Relaxed structures: LuTaO4

In LuTaO4, one Ta atom in 4 was replaced by Li, Co or Ni. All runs used one cell of 24 atoms, in which the atoms and the lattice relaxed.

LuTaO4 (C2/c), relaxed in r2SCAN+rVV10:
{"group": "C2/c", "cell": {"a": 6.899, "b": 10.777, "c": 5.014, "beta": 131.08}, "sites": [["Lu", "4e", 0, 0.1313, 0.75], ["O", "8f", 0.162, 0.2878, 0.1618], ["O", "8f", 0.2461, 0.4688, 0.7181], ["Ta", "4e", 0, 0.3964, 0.25]]}

Li substituting for Ta in LuTaO4 (C2/c), 1 in 4, spin-polarized, relaxed in HSE06:
24
Lattice="0.2148 -5.4962 3.8118 0.2148 5.4962 3.8118 -6.9353 0 -0.1218" pbc="T T T"
O -6.183 -0.38 0.893
O -2.379 -0.38 0.861
Li -4.281 1.139 0.877
O -4.521 -2.318 2.392
O -1.077 3.206 2.462
Ta -5.907 -1.105 2.618
Lu -5.899 4.061 2.725
Lu -2.448 -1.435 2.84
O -4.231 0.229 2.867
O -0.818 0.36 3.01
O -0.334 -2.29 3.225
O -3.826 3.179 3.174
O -2.625 -3.183 4.295
O -6.143 2.325 4.274
O -5.697 -0.335 4.441
Lu -0.598 -4.072 4.75
Ta -0.598 1.153 4.75
Lu -4.066 1.557 4.689
O -2.435 -0.335 4.936
O -5.507 -3.183 5.082
O -1.989 2.325 5.104
O -3.902 0.229 6.51
O -0.379 0.36 6.489
Ta -2.226 -1.105 6.76

Li substituting for Ta in LuTaO4 (C2/c), 1 in 4, spin-polarized, relaxed in PBEsol:
24
Lattice="0.1349 -5.3726 3.8441 0.1349 5.3726 3.8441 -6.7796 0 0.015" pbc="T T T"
O -2.322 -0.365 0.869
Li -4.204 1.005 0.97
O -6.085 -0.365 1.071
O -1.169 3.078 2.439
O -4.461 -2.325 2.5
Ta -5.737 -0.99 2.835
Lu -2.442 -1.371 2.871
O -4.131 0.217 2.905
Lu -5.83 4.002 2.914
O -0.802 0.331 2.993
O -0.324 -2.295 3.331
O -3.811 3.047 3.285
O -2.641 -2.985 4.408
O -6.107 2.293 4.408
O -5.765 -0.304 4.735
Lu -0.679 -3.99 4.807
Ta -0.679 1.053 4.807
Lu -4.069 1.4 4.814
O -2.372 -0.304 4.894
O -5.496 -2.985 5.221
O -2.031 2.293 5.221
O -0.555 0.331 6.621
O -4.006 0.217 6.724
Ta -2.401 -0.99 6.794

Li substituting for Ta in LuTaO4 (C2/c), 1 in 4, spin-polarized, relaxed in r2SCAN:
24
Lattice="0.1984 -5.464 3.7995 0.1984 5.464 3.7995 -6.9269 0 -0.0921" pbc="T T T"
O -6.182 -0.373 0.916
O -2.378 -0.373 0.868
Li -4.28 1.157 0.892
O -4.51 -2.328 2.401
O -1.1 3.177 2.457
Ta -5.885 -1.105 2.636
Lu -5.906 4.039 2.737
Lu -2.455 -1.425 2.847
O -4.213 0.223 2.854
O -0.837 0.356 3.002
O -0.334 -2.287 3.219
O -3.851 3.136 3.183
O -2.62 -3.142 4.302
O -6.145 2.324 4.288
O -5.71 -0.334 4.47
Lu -0.618 -4.039 4.738
Ta -0.618 1.158 4.738
Lu -4.081 1.51 4.692
O -2.452 -0.334 4.913
O -5.542 -3.142 5.082
O -2.017 2.324 5.095
O -3.949 0.223 6.529
O -0.399 0.356 6.474
Ta -2.277 -1.105 6.748

Li substituting for Ta in LuTaO4 (C2/c), 1 in 4, spin-polarized, relaxed in r2SCAN+rVV10:
24
Lattice="0.1988 -5.4386 3.7857 0.1988 5.4386 3.7857 -6.9017 0 -0.0937" pbc="T T T"
O -6.153 -0.365 0.904
O -2.375 -0.365 0.872
Li -4.264 1.14 0.888
O -4.493 -2.324 2.398
O -1.089 3.154 2.45
Ta -5.867 -1.1 2.623
Lu -5.879 4.02 2.719
Lu -2.45 -1.419 2.842
O -4.193 0.225 2.832
O -0.826 0.35 2.987
O -0.339 -2.285 3.205
O -3.836 3.114 3.163
O -2.616 -3.125 4.297
O -6.118 2.324 4.275
O -5.686 -0.327 4.455
Lu -0.614 -4.019 4.72
Ta -0.614 1.155 4.72
Lu -4.065 1.499 4.674
O -2.444 -0.327 4.893
O -5.514 -3.125 5.05
O -2.012 2.324 5.072
O -3.937 0.225 6.515
O -0.402 0.35 6.454
Ta -2.263 -1.1 6.725

Co substituting for Ta in LuTaO4 (C2/c), 1 in 4, spin-polarized, relaxed in HSE06:
24
Lattice="0.1828 -5.4061 3.8199 0.1828 5.4061 3.8199 -6.7682 0 -0.0723" pbc="T T T"
O -2.478 -0.339 0.856
Co -4.184 0.925 0.91
O -5.891 -0.339 0.964
O -1.032 3.162 2.432
O -4.423 -2.249 2.45
O -4.119 0.403 2.699
Lu -2.428 -1.404 2.831
Ta -5.765 -1.029 2.781
Lu -5.758 4.002 2.809
O -0.743 0.358 2.956
O -3.763 3.157 3.189
O -0.386 -2.244 3.279
O -6.036 2.296 4.347
O -2.779 -3.294 4.473
O -5.622 -0.342 4.62
Lu -4.002 1.461 4.73
Lu -0.618 -3.993 4.766
O -2.381 -0.342 4.839
Ta -0.618 1.078 4.766
O -5.225 -3.294 4.986
O -1.967 2.296 5.113
O -0.492 0.358 6.575
Ta -2.239 -1.029 6.678
O -3.884 0.403 6.76

Co substituting for Ta in LuTaO4 (C2/c), 1 in 4, spin-polarized, relaxed in PBEsol:
24
Lattice="0.1808 -5.3584 3.8015 0.1808 5.3584 3.8015 -6.7409 0 -0.0696" pbc="T T T"
O -5.868 -0.328 0.946
O -2.468 -0.328 0.868
Co -4.168 0.951 0.907
O -4.404 -2.253 2.422
O -1.011 3.112 2.429
O -4.1 0.405 2.687
Lu -2.431 -1.42 2.842
Ta -5.752 -1.033 2.762
Lu -5.724 3.938 2.773
O -0.752 0.34 2.939
O -3.751 3.105 3.193
O -0.403 -2.247 3.256
O -6.006 2.296 4.334
O -2.732 -3.219 4.432
O -5.582 -0.336 4.598
Lu -0.617 -3.955 4.743
Ta -0.617 1.07 4.743
Lu -3.987 1.445 4.708
O -2.392 -0.336 4.819
O -5.242 -3.219 4.985
O -1.968 2.296 5.083
O -0.481 0.34 6.547
Ta -2.222 -1.033 6.655
O -3.874 0.405 6.73

Co substituting for Ta in LuTaO4 (C2/c), 1 in 4, spin-polarized, relaxed in r2SCAN:
24
Lattice="0.1806 -5.3868 3.8046 0.1806 5.3868 3.8046 -6.7787 0 -0.0676" pbc="T T T"
O -2.454 -0.342 0.859
Co -4.192 0.969 0.909
O -5.93 -0.342 0.959
O -4.428 -2.248 2.427
O -1.021 3.132 2.435
O -4.117 0.413 2.677
Lu -2.441 -1.419 2.839
Ta -5.788 -1.047 2.767
Lu -5.762 3.968 2.783
O -0.761 0.348 2.954
O -3.774 3.139 3.196
O -0.403 -2.255 3.256
O -6.039 2.297 4.34
O -2.755 -3.244 4.44
O -5.609 -0.344 4.596
Lu -0.622 -3.986 4.747
Ta -0.622 1.088 4.747
Lu -4.011 1.451 4.714
O -2.413 -0.344 4.831
O -5.266 -3.244 4.987
O -1.983 2.297 5.087
O -0.482 0.348 6.541
Ta -2.234 -1.047 6.66
O -3.905 0.413 6.75

Co substituting for Ta in LuTaO4 (C2/c), 1 in 4, spin-polarized, relaxed in r2SCAN+rVV10:
24
Lattice="0.1788 -5.359 3.7965 0.1788 5.359 3.7965 -6.7566 0 -0.0654" pbc="T T T"
O -2.456 -0.334 0.861
Co -4.178 0.963 0.908
O -5.901 -0.334 0.955
O -4.413 -2.247 2.424
O -1.016 3.107 2.431
O -4.103 0.41 2.677
Lu -2.435 -1.412 2.838
Ta -5.769 -1.044 2.761
Lu -5.742 3.947 2.775
O -0.76 0.343 2.944
O -0.405 -2.252 3.248
O -3.764 3.112 3.189
O -6.02 2.295 4.337
O -2.747 -3.218 4.431
O -5.594 -0.341 4.589
Lu -0.621 -3.965 4.737
Ta -0.621 1.082 4.737
Lu -3.999 1.441 4.705
O -2.404 -0.341 4.82
O -5.252 -3.218 4.978
O -1.978 2.295 5.073
O -0.482 0.343 6.531
Ta -2.229 -1.044 6.648
O -3.896 0.41 6.733

Ni substituting for Ta in LuTaO4 (C2/c), 1 in 4, spin-polarized, relaxed in HSE06:
24
Lattice="0.1968 -5.3916 3.8452 0.1968 5.3916 3.8452 -6.7415 0 -0.0972" pbc="T T T"
O -2.53 -0.327 0.843
Ni -4.164 0.789 0.901
O -5.799 -0.327 0.958
O -4.424 -2.256 2.442
O -0.984 3.17 2.447
O -4.097 0.388 2.734
Lu -2.442 -1.418 2.845
Ta -5.74 -1.018 2.799
Lu -5.69 3.974 2.801
O -0.712 0.376 2.961
O -3.708 3.136 3.204
O -0.406 -2.221 3.296
O -5.996 2.301 4.363
O -2.771 -3.265 4.486
O -5.601 -0.348 4.641
Lu -3.967 1.458 4.746
Lu -0.597 -3.918 4.794
Ta -0.597 1.073 4.794
O -2.334 -0.348 4.851
O -5.164 -3.265 5.005
O -1.939 2.301 5.129
O -0.481 0.376 6.628
Ta -2.195 -1.018 6.693
O -3.838 0.388 6.757

Ni substituting for Ta in LuTaO4 (C2/c), 1 in 4, spin-polarized, relaxed in PBEsol:
24
Lattice="0.18 -5.3462 3.8058 0.18 5.3462 3.8058 -6.7344 0 -0.067" pbc="T T T"
O -2.507 -0.32 0.869
Ni -4.164 0.9 0.91
O -5.821 -0.32 0.95
O -4.403 -2.26 2.426
O -1.005 3.105 2.433
O -4.108 0.395 2.716
Ta -5.745 -1.031 2.778
Lu -5.709 3.91 2.762
Lu -2.439 -1.436 2.863
O -0.746 0.335 2.939
O -3.745 3.086 3.199
O -0.409 -2.241 3.259
O -6.005 2.302 4.35
O -2.724 -3.178 4.458
O -5.584 -0.326 4.609
Lu -0.617 -3.935 4.749
Ta -0.617 1.066 4.749
Lu -3.984 1.448 4.715
O -2.384 -0.326 4.822
O -5.244 -3.178 4.973
O -1.963 2.302 5.081
O -0.488 0.335 6.559
Ta -2.223 -1.031 6.653
O -3.861 0.395 6.715

Ni substituting for Ta in LuTaO4 (C2/c), 1 in 4, spin-polarized, relaxed in r2SCAN:
24
Lattice="0.1822 -5.3722 3.8128 0.1822 5.3722 3.8128 -6.7622 0 -0.0698" pbc="T T T"
O -2.509 -0.331 0.861
Ni -4.181 0.904 0.91
O -5.853 -0.331 0.959
O -4.419 -2.257 2.433
O -1.011 3.128 2.441
O -4.117 0.403 2.713
Ta -5.767 -1.04 2.783
Lu -5.736 3.939 2.772
Lu -2.444 -1.433 2.86
O -0.747 0.345 2.951
O -3.76 3.115 3.199
O -0.406 -2.244 3.261
O -6.028 2.302 4.356
O -2.74 -3.209 4.467
O -5.604 -0.336 4.611
Lu -3.999 1.455 4.722
Lu -0.618 -3.957 4.757
O -2.393 -0.336 4.834
Ta -0.618 1.079 4.757
O -5.257 -3.209 4.978
O -1.97 2.302 5.089
O -0.488 0.345 6.564
Ta -2.231 -1.04 6.662
O -3.88 0.403 6.732

Ni substituting for Ta in LuTaO4 (C2/c), 1 in 4, spin-polarized, relaxed in r2SCAN+rVV10:
24
Lattice="0.1792 -5.3458 3.8025 0.1792 5.3458 3.8025 -6.7434 0 -0.0652" pbc="T T T"
O -2.504 -0.326 0.862
Ni -4.17 0.903 0.91
O -5.835 -0.326 0.957
O -4.406 -2.255 2.431
O -1.007 3.103 2.436
O -4.105 0.402 2.709
Ta -5.753 -1.04 2.778
Lu -5.722 3.921 2.766
Lu -2.439 -1.425 2.856
O -0.749 0.34 2.941
O -3.754 3.09 3.191
O -0.41 -2.243 3.251
O -6.012 2.301 4.353
O -2.735 -3.183 4.46
O -5.592 -0.332 4.603
Lu -0.619 -3.941 4.745
Ta -0.619 1.076 4.745
Lu -3.991 1.445 4.712
O -2.389 -0.332 4.822
O -5.246 -3.183 4.965
O -1.969 2.301 5.072
O -0.489 0.34 6.549
Ta -2.228 -1.04 6.647
O -3.876 0.402 6.716
